Relaxed structures from a DFT study of interstitial C in InSb (F-43m)

They can include metastable forms and reference structures, such as a clean host or a free molecule. Learned potentials proposed many of the starting structures, and made any amorphous part.

A periodic cell (CIn27Sb27, charge +2), relaxed in r2SCAN+rVV10:
55
Lattice="9.7811 0 -9.7811 0 9.7811 -9.7811 9.7811 9.7811 0" pbc="T T T"
Sb 11.106 11.606 -18.312
Sb 14.656 14.65 -17.964
Sb 17.946 17.951 -17.975
In 12.813 9.966 -16.452
In 9.862 13.076 -15.314
Sb 11.363 8.19 -14.752
Sb 14.58 11.416 -14.782
Sb 17.909 14.671 -14.777
Sb 14.717 17.974 -14.731
Sb 11.648 14.907 -14.353
Sb 8.038 11.248 -14.341
In 16.309 16.291 -13.133
In 9.835 9.635 -12.88
In 6.426 13.038 -12.88
In 13.162 12.982 -12.924
Sb 11.434 4.868 -11.682
Sb 17.817 11.304 -11.727
Sb 14.653 8.082 -11.47
Sb 11.444 11.371 -11.372
Sb 8.159 14.655 -11.375
Sb 14.731 14.741 -11.383
Sb 11.49 17.956 -11.381
Sb 8.08 8.051 -11.35
Sb 4.837 11.318 -11.333
In 9.952 6.504 -9.978
In 16.281 12.871 -10.006
In 13.089 9.722 -9.795
In 9.794 13.008 -9.78
In 3.31 6.548 -9.716
In 6.474 9.694 -9.697
Sb 8.406 4.563 -8.444
Sb 11.407 8.097 -8.193
Sb 8.143 11.374 -8.187
Sb 14.711 11.391 -8.196
Sb 11.425 14.653 -8.187
Sb 4.895 8.111 -7.993
C 9.749 3.155 -7.691
In 6.602 0.057 -6.557
In 6.734 6.27 -6.628
In 13.091 6.548 -6.565
In 9.775 9.742 -6.585
In 6.513 13.006 -6.583
In 13.057 13.016 -6.587
In 9.79 16.29 -6.592
Sb 4.967 4.794 -4.962
Sb 8.17 8.056 -4.987
Sb 11.431 11.358 -4.987
In 3.335 6.562 -3.482
In 6.373 9.628 -3.504
In 9.749 12.986 -3.434
In 13.051 9.778 -3.321
In 9.738 6.624 -3.138
In 9.605 9.727 -0.262
In 3.279 3.399 -0.173
In 6.522 6.52 -0.012

A periodic cell (CIn27Sb27, charge +4), relaxed in r2SCAN+rVV10:
55
Lattice="9.7811 0 -9.7811 0 9.7811 -9.7811 9.7811 9.7811 0" pbc="T T T"
Sb 11.515 11.376 -17.953
Sb 14.696 14.598 -18.024
Sb 17.905 17.823 -17.901
In 16.196 13.071 -16.216
Sb 11.444 8.095 -14.664
Sb 18.025 14.588 -14.74
Sb 14.632 11.346 -14.646
Sb 8.313 11.536 -14.598
Sb 14.416 17.512 -14.463
Sb 11.79 14.816 -14.371
C 13.536 15.801 -13.573
In 9.797 9.684 -13.075
In 6.857 6.535 -13.046
In 9.811 16.388 -12.953
In 12.878 12.619 -12.886
Sb 14.359 14.834 -11.848
Sb 4.957 11.386 -11.476
Sb 17.927 11.385 -11.54
Sb 11.431 4.849 -11.44
Sb 14.653 8.09 -11.445
Sb 8.206 14.661 -11.42
Sb 8.164 8.239 -11.32
Sb 11.316 18.059 -11.295
Sb 11.23 11.22 -11.212
In 9.828 6.509 -9.87
In 3.195 6.597 -9.792
In 13.099 9.69 -9.777
In 6.764 3.172 -9.697
In 6.481 9.833 -9.71
In 9.694 13.037 -9.692
In 9.623 0.119 -9.646
Sb 4.893 8.122 -8.17
Sb 11.267 8.253 -8.209
Sb 14.636 11.478 -8.229
Sb 11.444 14.637 -8.205
Sb 8.191 5.029 -8.139
Sb 8.051 11.463 -8.065
In 12.995 6.564 -6.89
In 6.85 0.344 -6.767
In 9.846 3.258 -6.679
In 3.273 3.305 -6.514
In 0.092 6.491 -6.531
In 6.497 6.568 -6.479
In 3.275 9.704 -6.508
In 9.701 9.849 -6.483
Sb 4.92 4.882 -4.907
Sb 8.184 8.129 -4.879
Sb 11.473 11.378 -4.95
In 0.089 3.221 -3.3
In 6.539 3.314 -3.26
In 3.271 6.449 -3.278
In 6.484 9.697 -3.284
In 3.192 0.033 -3.182
In 3.289 3.21 -0.098
In 6.514 6.495 -0.073

A periodic cell (CIn27Sb27), relaxed in r2SCAN+rVV10:
55
Lattice="9.7811 0 -9.7811 0 9.7811 -9.7811 9.7811 9.7811 0" pbc="T T T"
Sb 11.245 11.603 -18.328
Sb 14.711 14.743 -17.837
Sb 17.763 17.731 -17.778
In 12.889 9.871 -16.54
In 13.151 16.413 -16.16
In 16.15 19.455 -16.161
Sb 11.481 14.476 -14.856
Sb 11.399 8.222 -14.759
Sb 14.718 11.291 -14.705
Sb 8.118 11.365 -14.731
Sb 17.82 14.781 -14.718
Sb 14.381 18.224 -14.388
In 9.778 3.524 -13.155
In 9.724 15.959 -13.247
In 13.096 6.691 -13.076
In 9.754 9.777 -13.059
In 13.086 12.953 -13.085
In 16.15 16.434 -13.133
In 16.562 9.901 -12.861
Sb 11.548 17.295 -11.553
Sb 11.482 5.037 -11.462
Sb 8.097 14.495 -11.461
Sb 14.835 14.494 -11.476
Sb 8.114 8.142 -11.448
Sb 14.775 8.231 -11.39
Sb 4.771 11.366 -11.401
Sb 11.433 11.363 -11.432
Sb 18.33 11.658 -11.217
In 6.508 16.19 -9.851
In 9.78 18.526 -9.851
In 13.17 3.469 -9.797
In 9.83 6.616 -9.81
In 6.494 9.773 -9.807
In 9.789 12.961 -9.789
In 13.063 9.781 -9.75
In 13.233 15.979 -9.707
In 6.63 3.265 -9.63
Sb 4.835 8.139 -8.204
Sb 8.141 5.078 -8.12
Sb 11.459 8.153 -8.098
Sb 8.147 11.358 -8.146
Sb 14.715 11.383 -8.111
Sb 11.445 14.508 -8.098
In 9.652 3.226 -6.654
In 6.491 6.652 -6.46
In 9.812 9.78 -6.482
In 6.528 12.993 -6.518
In 9.848 16.218 -6.513
In 3.318 3.175 -6.403
Sb 4.887 4.947 -4.88
Sb 8.22 8.15 -4.808
Sb 11.36 11.419 -4.767
In 6.409 3.155 -3.331
In 2.211 0.51 -2.235
C 0.613 0.992 -0.623

A periodic cell (CIn27Sb27, atomic moments summing to 1 μB), relaxed in r2SCAN+rVV10:
55
Lattice="9.7811 0 -9.7811 0 9.7811 -9.7811 9.7811 9.7811 0" pbc="T T T"
Sb 14.755 14.492 -17.979
Sb 11.404 11.327 -17.943
Sb 17.943 17.881 -17.924
In 9.769 12.97 -16.338
In 13.248 15.854 -16.081
Sb 11.423 8.093 -14.656
Sb 14.679 11.343 -14.662
Sb 17.874 14.638 -14.74
C 14.602 16.857 -14.667
Sb 8.213 11.4 -14.601
Sb 11.351 14.476 -14.592
In 16.078 16.183 -13.249
In 9.754 9.652 -12.996
In 13.006 12.874 -12.967
In 6.551 13.043 -13.012
In 19.447 13.122 -13.013
In 9.801 16.247 -13.034
Sb 8.037 7.97 -11.522
Sb 14.61 14.619 -11.452
Sb 11.398 4.868 -11.393
Sb 14.691 8.093 -11.388
Sb 17.94 11.366 -11.408
Sb 8.206 14.625 -11.361
Sb 11.451 17.885 -11.435
Sb 11.411 11.228 -11.331
Sb 4.956 11.412 -11.346
In 16.336 13.105 -9.882
In 6.559 9.656 -9.811
In 9.809 12.933 -9.754
In 3.226 12.986 -9.782
In 6.535 16.245 -9.765
In 13.056 16.252 -9.772
In 9.789 19.477 -9.805
In 9.824 6.555 -9.738
In 13.087 9.658 -9.663
Sb 14.692 11.528 -8.277
Sb 8.172 4.866 -8.164
Sb 8.226 11.23 -8.156
Sb 11.406 14.631 -8.159
Sb 4.903 8.092 -8.143
Sb 11.611 7.942 -7.952
In 6.695 0.243 -6.709
In 6.591 12.871 -6.554
In 3.269 3.246 -6.516
In 6.544 6.467 -6.512
In 3.268 9.724 -6.515
In 9.895 9.657 -6.483
In 9.797 16.254 -6.507
Sb 14.204 9.037 -5.373
Sb 4.908 4.849 -4.876
Sb 8.173 8.092 -4.876
Sb 11.268 11.545 -4.886
In 3.275 6.467 -3.237
In 6.535 9.725 -3.249
In 3.078 0.276 -3.118

A periodic cell (CIn27Sb27, charge -2), relaxed in r2SCAN+rVV10:
55
Lattice="9.7811 0 -9.7811 0 9.7811 -9.7811 9.7811 9.7811 0" pbc="T T T"
In 10.077 10.209 -19.18
Sb 15.051 14.968 -18.169
Sb 18.115 18.159 -17.812
C 11.067 11.171 -17.46
Sb 12.522 12.803 -17.529
In 12.461 9.758 -16.429
In 9.651 12.479 -16.321
In 19.508 16.247 -16.247
In 16.114 19.392 -16.222
Sb 14.371 11.565 -15.106
Sb 14.375 17.607 -14.865
Sb 11.052 14.582 -14.697
Sb 17.887 14.595 -14.649
Sb 11.298 8.069 -14.529
Sb 7.959 11.225 -14.528
In 16.125 10.076 -13.261
In 12.903 13.086 -13.192
In 16.175 16.273 -13.113
In 13.031 19.414 -13.118
In 9.646 9.656 -12.871
In 9.793 16.356 -12.89
Sb 5.053 11.244 -11.595
Sb 11.533 4.884 -11.5
Sb 14.75 8.28 -11.488
Sb 11.405 11.367 -11.452
Sb 14.595 14.58 -11.462
Sb 18.009 11.365 -11.352
Sb 8.049 7.938 -11.307
Sb 8.177 14.698 -11.311
Sb 11.389 18.092 -11.235
In 16.614 6.93 -9.863
In 6.556 3.271 -9.819
In 9.831 6.334 -9.754
In 13.049 9.755 -9.793
In 9.82 12.98 -9.76
In 13.061 16.296 -9.812
In 6.486 9.689 -9.696
Sb 11.403 8.083 -8.191
Sb 14.693 11.386 -8.159
Sb 8.214 4.736 -8.055
Sb 4.737 8.187 -8.055
Sb 8.21 11.309 -8.145
Sb 11.405 14.679 -8.141
In 12.758 5.977 -6.86
In 6.55 13.091 -6.7
In 6.586 6.565 -6.529
In 9.807 9.668 -6.467
In 13.052 13.018 -6.537
Sb 4.914 4.91 -4.934
Sb 11.428 11.383 -4.896
Sb 8.118 8.19 -4.775
In 6.559 3.353 -3.251
In 3.348 6.571 -3.27
In 0.02 3.233 -3.227
In 3.81 3.483 -0.409

A periodic cell (CIn27Sb27, charge -2, atomic moments summing to 1 μB), relaxed in r2SCAN+rVV10:
55
Lattice="9.7811 0 -9.7811 0 9.7811 -9.7811 9.7811 9.7811 0" pbc="T T T"
In 10.071 10.112 -19.213
Sb 14.975 14.938 -18.094
Sb 18.071 18.137 -17.819
C 11.019 11.151 -17.507
Sb 12.517 12.685 -17.534
In 12.444 9.735 -16.471
In 9.592 12.408 -16.374
In 19.463 16.233 -16.253
In 16.138 19.458 -16.226
Sb 14.475 11.322 -14.892
Sb 11.181 14.516 -14.845
Sb 17.853 14.558 -14.656
Sb 14.509 17.727 -14.702
Sb 11.252 8.091 -14.56
Sb 7.957 11.255 -14.493
In 12.975 13.051 -13.198
In 16.27 9.92 -13.134
In 9.861 16.333 -13.055
In 13.006 19.491 -13.063
In 16.246 16.233 -13.025
In 9.648 9.672 -12.871
Sb 5.103 11.283 -11.627
Sb 11.531 4.869 -11.491
Sb 14.702 8.245 -11.461
Sb 11.379 11.418 -11.462
Sb 14.594 14.584 -11.425
Sb 8.2 14.759 -11.4
Sb 8.118 7.943 -11.268
Sb 18.016 11.369 -11.331
Sb 11.373 18.046 -11.28
In 6.571 3.289 -9.787
In 3.295 6.558 -9.791
In 16.568 6.865 -9.844
In 13.018 9.805 -9.807
In 9.789 13.049 -9.786
In 9.851 6.301 -9.733
In 6.493 9.69 -9.747
Sb 11.397 8.115 -8.197
Sb 8.145 11.384 -8.187
Sb 14.675 11.408 -8.157
Sb 4.743 8.273 -8.066
Sb 11.396 14.71 -8.147
Sb 8.253 4.733 -8.024
In 12.938 6.292 -6.67
In 6.506 6.543 -6.636
In 6.429 13.01 -6.614
In 9.74 9.715 -6.535
In 13.014 13.025 -6.537
Sb 4.868 4.944 -4.961
Sb 8.104 8.136 -4.873
Sb 11.394 11.366 -4.92
In 6.541 3.426 -3.296
In 3.298 6.582 -3.297
In 0.02 3.225 -3.236
In 3.801 3.448 -0.408

A periodic cell (CIn27Sb27, charge -4), relaxed in r2SCAN+rVV10:
55
Lattice="9.7811 0 -9.7811 0 9.7811 -9.7811 9.7811 9.7811 0" pbc="T T T"
In 10.044 10.244 -19.233
Sb 15.064 15.011 -18.084
Sb 18.123 18.159 -17.789
Sb 12.425 12.791 -17.581
C 10.966 11.194 -17.465
In 12.233 9.626 -16.564
In 9.561 12.427 -16.31
In 19.496 16.235 -16.192
In 16.076 19.348 -16.218
Sb 14.149 11.648 -15.335
Sb 14.352 17.547 -14.845
Sb 17.893 14.53 -14.615
Sb 10.969 14.557 -14.629
Sb 11.3 8.066 -14.468
Sb 7.913 11.186 -14.494
In 16.013 10.191 -13.41
In 12.939 13.133 -13.2
In 16.195 16.246 -13.094
In 13.049 19.403 -13.095
In 9.665 9.678 -12.847
Sb 5.121 11.224 -11.597
Sb 11.628 4.827 -11.462
Sb 14.794 8.331 -11.519
Sb 17.979 11.299 -11.394
Sb 11.454 11.395 -11.443
Sb 14.636 14.584 -11.399
Sb 8.112 7.915 -11.304
Sb 8.209 14.728 -11.325
Sb 11.412 18.084 -11.2
In 3.963 13.26 -10.148
In 16.608 6.934 -9.862
In 6.655 3.275 -9.792
In 9.885 6.291 -9.798
In 13.079 9.752 -9.789
In 9.874 13.027 -9.761
In 3.382 6.598 -9.727
In 6.527 9.642 -9.717
Sb 11.421 8.073 -8.191
Sb 8.248 11.33 -8.18
Sb 14.716 11.409 -8.142
Sb 11.442 14.731 -8.108
Sb 8.33 4.744 -8.033
Sb 4.772 8.344 -7.95
In 12.637 5.881 -6.862
In 6.562 6.532 -6.665
In 6.554 13.048 -6.698
In 9.769 9.631 -6.482
In 13.048 13.014 -6.502
Sb 4.93 4.943 -4.942
Sb 11.423 11.335 -4.898
Sb 8.021 8.202 -4.818
In 6.564 3.392 -3.259
In 0.064 3.194 -3.176
In 3.386 6.57 -3.235
In 9.753 6.681 -3.143

A periodic cell (CIn27Sb27, charge -3, atomic moments summing to 0.5 μB), relaxed in r2SCAN+rVV10:
55
Lattice="9.7811 0 -9.7811 0 9.7811 -9.7811 9.7811 9.7811 0" pbc="T T T"
In 10.083 10.237 -19.194
Sb 15.07 14.995 -18.14
Sb 18.127 18.177 -17.801
C 11.038 11.193 -17.452
Sb 12.514 12.798 -17.535
In 12.395 9.723 -16.477
In 9.623 12.462 -16.312
In 19.506 16.249 -16.232
In 16.096 19.376 -16.217
Sb 14.318 11.578 -15.17
Sb 14.359 17.577 -14.866
Sb 11.027 14.575 -14.673
Sb 17.894 14.581 -14.635
Sb 11.302 8.075 -14.511
Sb 7.94 11.213 -14.516
In 16.095 10.108 -13.299
In 12.914 13.093 -13.197
In 16.17 16.261 -13.107
In 13.036 19.401 -13.11
In 9.643 9.657 -12.867
In 9.781 16.39 -12.904
Sb 5.061 11.242 -11.588
Sb 11.561 4.873 -11.485
Sb 14.762 8.293 -11.499
Sb 11.415 11.372 -11.454
Sb 18.005 11.343 -11.363
Sb 14.606 14.573 -11.438
Sb 8.058 7.932 -11.308
Sb 8.184 14.708 -11.32
Sb 11.395 18.085 -11.22
In 16.629 6.946 -9.864
In 6.599 3.28 -9.802
In 9.833 6.32 -9.776
In 3.312 6.535 -9.785
In 13.054 9.752 -9.793
In 9.832 12.991 -9.764
In 6.489 9.673 -9.707
Sb 11.402 8.078 -8.197
Sb 8.218 11.312 -8.158
Sb 14.702 11.393 -8.157
Sb 11.413 14.692 -8.131
Sb 8.268 4.74 -8.038
Sb 4.747 8.236 -8.023
In 12.706 5.93 -6.883
In 6.558 13.082 -6.697
In 6.571 6.549 -6.585
In 9.789 9.652 -6.471
In 13.051 13.014 -6.526
Sb 4.919 4.921 -4.936
Sb 11.428 11.361 -4.897
Sb 8.078 8.187 -4.79
In 6.551 3.36 -3.251
In 3.357 6.568 -3.264
In 0.039 3.22 -3.211
In 3.863 3.504 -0.394

A periodic cell (CIn27Sb27, charge -1, atomic moments summing to 0.5 μB), relaxed in r2SCAN+rVV10:
55
Lattice="9.7811 0 -9.7811 0 9.7811 -9.7811 9.7811 9.7811 0" pbc="T T T"
In 13.066 13.02 -19.5
Sb 11.321 11.425 -17.953
Sb 17.929 17.925 -17.931
Sb 14.666 14.677 -17.832
In 13.023 9.828 -16.365
In 16.109 19.272 -16.203
In 15.573 13.942 -15.211
Sb 18.399 14.39 -15.084
Sb 11.265 14.61 -14.756
Sb 11.457 8.15 -14.707
Sb 8.023 11.304 -14.739
Sb 14.501 11.417 -14.55
Sb 14.639 17.425 -14.408
C 15.212 15.443 -13.526
In 7.491 6.344 -13.197
In 9.759 9.774 -13.122
In 6.483 12.978 -13.053
In 16.276 9.79 -13.046
In 12.646 12.856 -12.99
In 13.115 19.37 -12.971
Sb 14.323 14.715 -11.722
Sb 17.877 11.552 -11.523
Sb 11.485 4.885 -11.403
Sb 14.686 8.145 -11.378
Sb 8.205 8.234 -11.353
Sb 4.879 11.359 -11.38
Sb 8.113 14.62 -11.427
Sb 11.213 17.981 -11.442
Sb 11.206 11.276 -11.258
In 16.113 13.222 -10.02
In 13.016 16.457 -9.919
In 9.848 6.543 -9.785
In 19.401 9.886 -9.822
In 6.528 16.259 -9.753
In 13.098 9.829 -9.733
In 9.636 12.998 -9.658
In 6.624 9.928 -9.65
Sb 8.066 4.919 -8.287
Sb 11.588 14.609 -8.338
Sb 4.888 8.2 -8.207
Sb 14.833 11.419 -8.182
Sb 11.363 8.259 -8.147
Sb 7.915 11.698 -7.874
In 0.261 6.564 -6.782
In 9.584 3.234 -6.59
In 6.495 6.537 -6.572
In 12.895 6.551 -6.586
In 9.678 9.922 -6.601
In 13.113 12.972 -6.581
Sb 4.903 4.869 -4.929
Sb 8.109 8.195 -4.95
Sb 11.596 11.23 -4.932
In 0.242 3.136 -3.306
In 3.314 6.521 -3.278
In 9.688 6.486 -3.327

A periodic cell (CIn27Sb27, charge +1, atomic moments summing to 0.5 μB), relaxed in r2SCAN+rVV10:
55
Lattice="9.7811 0 -9.7811 0 9.7811 -9.7811 9.7811 9.7811 0" pbc="T T T"
Sb 11.335 11.382 -17.96
Sb 14.623 14.652 -17.924
Sb 17.858 17.857 -17.86
In 13.033 9.815 -16.334
In 16.277 13.073 -16.293
In 16.205 19.311 -16.082
Sb 18.295 14.481 -14.885
Sb 11.174 14.595 -14.756
Sb 11.451 8.166 -14.69
Sb 8.075 11.333 -14.663
Sb 14.645 11.439 -14.688
Sb 14.393 17.63 -14.412
In 12.868 13.002 -13.183
In 7.508 6.48 -13.069
In 16.25 9.784 -13.052
In 9.895 9.876 -13.079
C 15.165 16.102 -13.149
In 12.891 19.502 -12.904
Sb 14.282 14.898 -11.664
Sb 17.833 11.509 -11.482
Sb 11.444 4.875 -11.406
Sb 14.648 8.153 -11.404
Sb 4.839 11.374 -11.432
Sb 11.45 11.434 -11.359
Sb 8.072 14.634 -11.413
Sb 11.109 17.99 -11.369
Sb 8.395 8.324 -11.265
In 16.136 13.252 -10.004
In 16.252 6.499 -9.78
In 6.468 9.791 -9.785
In 3.239 12.994 -9.767
In 9.742 13.048 -9.795
In 12.866 16.474 -9.802
In 9.88 6.489 -9.704
In 13.084 9.803 -9.731
In 19.305 9.869 -9.717
Sb 8.058 4.91 -8.245
Sb 4.85 8.153 -8.18
Sb 8.114 11.418 -8.163
Sb 11.509 14.599 -8.233
Sb 11.434 8.191 -8.101
Sb 14.815 11.369 -8.149
In 0.191 6.537 -6.659
In 9.586 3.172 -6.635
In 6.47 6.512 -6.553
In 13.124 12.968 -6.567
In 12.887 6.39 -6.537
In 9.718 9.78 -6.522
Sb 11.495 11.309 -4.952
Sb 4.868 4.875 -4.911
Sb 8.07 8.155 -4.921
In 6.468 3.225 -3.278
In 3.27 6.518 -3.268
In 9.656 6.49 -3.288
In 0.169 3.13 -3.249

A periodic cell (CIn27Sb27, charge +3, atomic moments summing to 0.5 μB), relaxed in r2SCAN+rVV10:
55
Lattice="9.7811 0 -9.7811 0 9.7811 -9.7811 9.7811 9.7811 0" pbc="T T T"
Sb 14.683 14.651 -18.036
Sb 11.478 11.416 -17.921
Sb 17.902 17.863 -17.899
In 6.575 9.821 -16.301
In 9.928 13.092 -16.271
In 16.174 13.113 -16.221
Sb 11.434 8.108 -14.677
Sb 14.635 11.334 -14.676
Sb 8.208 11.462 -14.666
Sb 18.023 14.614 -14.738
Sb 14.455 17.559 -14.486
Sb 11.823 14.848 -14.433
C 13.621 15.782 -13.59
In 9.776 9.731 -13.112
In 6.867 6.581 -13.036
In 6.545 13.058 -13.041
In 9.841 16.369 -12.978
In 12.899 12.652 -12.927
Sb 14.433 14.801 -11.841
Sb 4.935 11.381 -11.461
Sb 17.908 11.393 -11.521
Sb 11.436 4.858 -11.444
Sb 14.67 8.103 -11.443
Sb 8.21 14.658 -11.445
Sb 8.21 8.257 -11.306
Sb 11.233 11.254 -11.258
Sb 11.313 18.048 -11.302
In 9.81 6.473 -9.838
In 13.112 9.753 -9.809
In 13.001 16.364 -9.834
In 6.705 3.167 -9.677
In 6.494 9.835 -9.711
In 9.703 13.046 -9.701
In 9.642 0.132 -9.648
Sb 11.272 8.29 -8.268
Sb 4.904 8.103 -8.182
Sb 14.66 11.416 -8.154
Sb 11.461 14.645 -8.215
Sb 8.221 4.942 -8.103
Sb 8.046 11.487 -8.06
In 12.974 6.62 -6.883
In 0.083 6.504 -6.565
In 3.26 9.7 -6.552
In 3.273 3.292 -6.518
In 6.516 6.529 -6.506
In 9.703 9.841 -6.504
Sb 4.921 4.875 -4.899
Sb 8.19 8.109 -4.897
Sb 11.453 11.381 -4.942
In 0.068 3.23 -3.29
In 3.277 6.476 -3.287
In 6.503 9.699 -3.301
In 3.186 0.022 -3.188
In 3.279 3.214 -0.076
In 6.556 6.51 -0.071

A periodic cell (CIn27Sb27, charge +1, atomic moments summing to 0.5 μB), relaxed in r2SCAN+rVV10:
55
Lattice="9.7811 0 -9.7811 0 9.7811 -9.7811 9.7811 9.7811 0" pbc="T T T"
Sb 11.645 11.036 -18.178
Sb 17.971 17.974 -17.867
Sb 14.844 14.917 -17.756
In 9.994 12.898 -16.52
In 6.561 9.847 -16.256
Sb 11.444 14.586 -14.761
Sb 11.346 8.238 -14.737
Sb 14.692 11.385 -14.667
Sb 8.131 11.571 -14.676
Sb 17.946 14.655 -14.651
Sb 14.728 17.982 -14.624
In 13.06 6.695 -13.142
In 9.732 9.881 -13.09
In 9.688 16.07 -13.132
In 13.052 13.021 -13.049
In 16.3 16.266 -13.026
In 6.273 12.903 -12.826
Sb 11.243 5.203 -11.582
Sb 8.082 8.244 -11.474
Sb 11.325 17.687 -11.493
Sb 14.682 8.2 -11.401
Sb 11.401 11.418 -11.42
Sb 17.958 11.396 -11.398
Sb 8.052 14.58 -11.386
Sb 14.687 14.628 -11.412
Sb 4.619 11.04 -11.167
In 9.748 19.388 -9.918
In 6.545 3.25 -9.767
In 13.031 4.166 -9.784
In 16.39 6.636 -9.797
In 9.677 6.691 -9.767
In 13.044 9.829 -9.775
C 3.183 11.809 -9.839
In 9.767 13.022 -9.775
In 13.046 16.245 -9.781
In 6.532 9.649 -9.618
Sb 8.253 4.834 -8.181
Sb 4.976 7.912 -8.065
Sb 11.416 8.196 -8.144
Sb 8.146 11.389 -8.133
Sb 14.69 11.416 -8.136
Sb 11.407 14.63 -8.145
In 3.271 3.251 -6.506
In 3.426 9.639 -6.498
In 9.772 9.77 -6.491
In 6.537 13.005 -6.497
In 9.794 16.26 -6.521
In 6.63 6.318 -6.418
In 13.026 6.642 -6.431
Sb 8.165 8.102 -4.876
Sb 11.411 11.4 -4.878
Sb 4.854 4.841 -4.8
In 12.884 9.615 -3.297
In 6.561 9.773 -3.26
In 0.028 3.233 -3.23

A periodic cell (CIn27Sb27), relaxed in r2SCAN+rVV10:
55
Lattice="9.7811 0 -9.7811 0 9.7811 -9.7811 9.7811 9.7811 0" pbc="T T T"
Sb 11.408 11.375 -17.956
Sb 14.71 14.642 -17.983
Sb 17.913 17.927 -17.975
In 9.782 6.554 -16.326
In 13.08 16.159 -16.273
Sb 11.42 8.152 -14.684
Sb 14.737 11.346 -14.708
Sb 8.138 11.376 -14.702
Sb 11.454 14.528 -14.661
Sb 17.932 14.705 -14.688
Sb 14.64 17.912 -14.727
In 9.765 9.761 -13.053
In 16.248 16.291 -13.073
In 13.028 19.514 -13.074
In 13.082 6.577 -13.025
In 13.063 12.887 -13.036
In 6.527 12.987 -13.046
In 9.842 16.152 -13.025
In 9.752 3.445 -12.899
Sb 17.925 11.339 -11.541
Sb 14.64 14.615 -11.46
Sb 11.372 17.916 -11.461
Sb 8.117 8.117 -11.445
Sb 14.685 8.267 -11.434
Sb 4.913 11.349 -11.411
Sb 11.384 11.344 -11.371
Sb 8.122 14.636 -11.405
Sb 11.488 4.974 -11.326
In 16.193 12.845 -9.902
In 13.027 16.293 -9.856
In 9.642 6.425 -9.803
In 6.571 9.759 -9.752
In 3.284 12.985 -9.787
In 9.782 13.047 -9.785
In 12.814 9.601 -9.642
Sb 8.045 4.685 -8.274
Sb 4.878 8.118 -8.206
Sb 14.558 11.319 -8.184
Sb 11.411 14.7 -8.179
Sb 8.191 11.426 -8.115
Sb 11.159 7.84 -7.922
In 6.512 6.422 -6.679
In 9.765 3.234 -6.558
In 3.411 3.426 -6.586
In 16.28 9.772 -6.559
In 3.28 9.76 -6.549
In 6.531 13.058 -6.527
In 10.048 10.428 -6.242
C 10.339 8.271 -5.991
Sb 8.408 7.828 -5.17
Sb 4.98 4.964 -4.848
Sb 11.708 11.848 -4.611
In 6.704 9.608 -3.512
In 6.487 6.544 -0.066
In 9.761 9.785 -0.039

A periodic cell (CIn27Sb27, charge -1, atomic moments summing to 0.5 μB), relaxed in r2SCAN+rVV10:
55
Lattice="9.7811 0 -9.7811 0 9.7811 -9.7811 9.7811 9.7811 0" pbc="T T T"
In 10.091 10.093 -19.177
Sb 14.966 14.946 -18.104
Sb 18.064 18.115 -17.845
C 11.076 11.121 -17.486
Sb 12.544 12.687 -17.544
In 12.544 9.749 -16.398
In 9.664 12.436 -16.34
In 19.464 16.229 -16.278
In 16.149 19.454 -16.255
Sb 14.518 11.342 -14.85
Sb 11.215 14.53 -14.844
Sb 17.854 14.578 -14.667
Sb 14.516 17.756 -14.707
Sb 11.249 8.076 -14.579
Sb 7.971 11.246 -14.527
In 12.96 13.035 -13.185
In 16.291 9.912 -13.095
In 16.238 16.243 -13.044
In 9.862 16.31 -13.044
In 9.644 9.662 -12.88
Sb 5.064 11.299 -11.614
Sb 11.492 4.909 -11.501
Sb 14.692 8.239 -11.459
Sb 11.364 11.401 -11.464
Sb 14.591 14.582 -11.45
Sb 8.191 14.735 -11.409
Sb 8.079 7.96 -11.272
Sb 18.038 11.382 -11.308
Sb 11.37 18.05 -11.291
In 13.008 9.799 -9.81
In 9.765 13.023 -9.792
In 16.315 13.051 -9.806
In 13.028 16.29 -9.829
In 9.828 6.343 -9.71
In 6.468 9.716 -9.723
Sb 11.391 8.129 -8.183
Sb 8.131 11.381 -8.166
Sb 14.663 11.397 -8.167
Sb 11.377 14.679 -8.161
Sb 4.724 8.189 -8.104
Sb 8.209 4.718 -8.045
In 12.96 6.322 -6.669
In 6.539 6.551 -6.566
In 6.427 13.035 -6.616
In 13.016 13.024 -6.552
In 9.757 9.743 -6.518
Sb 4.868 4.921 -4.96
Sb 8.137 8.152 -4.853
Sb 11.399 11.397 -4.91
In 6.548 3.388 -3.304
In 3.299 6.587 -3.308
In 12.998 9.718 -3.29
In 0.003 3.243 -3.241
In 3.764 3.493 -0.43
In 6.783 6.848 -0.09

A periodic cell (CIn27Sb27), relaxed in r2SCAN+rVV10:
55
Lattice="9.7811 0 -9.7811 0 9.7811 -9.7811 9.7811 9.7811 0" pbc="T T T"
Sb 11.682 11.097 -18.202
Sb 14.705 14.777 -17.896
Sb 17.938 17.934 -17.86
In 10.061 12.857 -16.465
In 16.297 13.036 -16.297
In 6.6 9.845 -16.226
Sb 11.352 8.245 -14.756
Sb 14.693 11.388 -14.667
Sb 11.442 14.635 -14.729
Sb 14.752 17.942 -14.656
Sb 8.178 11.579 -14.649
Sb 17.962 14.619 -14.637
In 13.086 6.711 -13.183
In 9.758 9.857 -13.066
In 13.055 13.036 -13.051
In 9.748 16.162 -13.069
In 12.985 19.421 -13.066
In 16.323 16.248 -13.026
In 6.355 12.862 -12.779
Sb 11.143 5.353 -11.661
Sb 8.076 8.248 -11.462
Sb 14.681 8.204 -11.399
Sb 11.411 11.432 -11.406
Sb 17.962 11.394 -11.375
Sb 8.09 14.626 -11.381
Sb 14.69 14.635 -11.394
Sb 11.379 17.788 -11.441
Sb 4.633 11.104 -11.143
C 2.764 11.67 -10.288
In 12.841 4.022 -9.96
In 3.278 6.486 -9.759
In 16.333 6.591 -9.774
In 13.059 9.842 -9.76
In 9.759 13.026 -9.758
In 9.749 19.419 -9.839
In 6.558 3.262 -9.749
In 9.628 6.712 -9.712
In 6.51 9.671 -9.629
Sb 8.29 4.795 -8.12
Sb 11.425 8.205 -8.131
Sb 8.149 11.384 -8.114
Sb 14.715 11.421 -8.106
Sb 11.422 14.63 -8.134
Sb 5.009 7.911 -8.035
In 3.29 3.261 -6.483
In 13.057 6.597 -6.48
In 3.413 9.668 -6.532
In 9.789 9.783 -6.466
In 9.788 16.243 -6.506
In 6.644 6.292 -6.394
Sb 8.169 8.109 -4.865
Sb 11.449 11.393 -4.857
Sb 4.906 4.807 -4.751
In 6.566 9.785 -3.251
In 0.073 3.213 -3.187
